Relaxed structures: Sc3InN4

In Sc3InN4, every Sc atom was replaced by Al, Ga or Y. Each began in the structure of Sc3InN4, and the atoms and the lattice relaxed within its symmetry.

Sc3InN4 (I4/mmm), relaxed in PBEsol:
{"group": "I4/mmm", "cell": {"a": 4.51, "c": 9.057}, "sites": [["In", "2a", 0, 0, 0], ["N", "4c", 0, 0.5, 0], ["N", "4e", 0, 0, 0.2597], ["Sc", "2b", 0, 0, 0.5], ["Sc", "4d", 0, 0.5, 0.25]]}

Al3InN4 (I4/mmm), relaxed in PBEsol:
{"group": "I4/mmm", "cell": {"a": 4.264, "c": 8.381}, "sites": [["Al", "2b", 0, 0, 0.5], ["Al", "4d", 0, 0.5, 0.25], ["In", "2a", 0, 0, 0], ["N", "4c", 0, 0.5, 0], ["N", "4e", 0, 0, 0.2673]]}

Ga3InN4 (I4/mmm), unstable to distortion according to a learned potential, relaxed in PBEsol:
{"group": "I4/mmm", "cell": {"a": 4.374, "c": 8.6}, "sites": [["Ga", "2b", 0, 0, 0.5], ["Ga", "4d", 0, 0.5, 0.25], ["In", "2a", 0, 0, 0], ["N", "4c", 0, 0.5, 0], ["N", "4e", 0, 0, 0.2646]]}

Y3InN4 (I4/mmm), relaxed in PBEsol:
{"group": "I4/mmm", "cell": {"a": 4.821, "c": 9.607}, "sites": [["In", "2a", 0, 0, 0], ["N", "4c", 0, 0.5, 0], ["N", "4e", 0, 0, 0.2543], ["Y", "2b", 0, 0, 0.5], ["Y", "4d", 0, 0.5, 0.25]]}

Ga3InN4 (I4/mmm), held on the lattice of Sc3InN4, relaxed in PBEsol:
{"group": "I4/mmm", "cell": {"a": 4.51, "c": 9.057}, "sites": [["Ga", "2b", 0, 0, 0.5], ["Ga", "4d", 0, 0.5, 0.25], ["In", "2a", 0, 0, 0], ["N", "4c", 0, 0.5, 0], ["N", "4e", 0, 0, 0.2658]]}
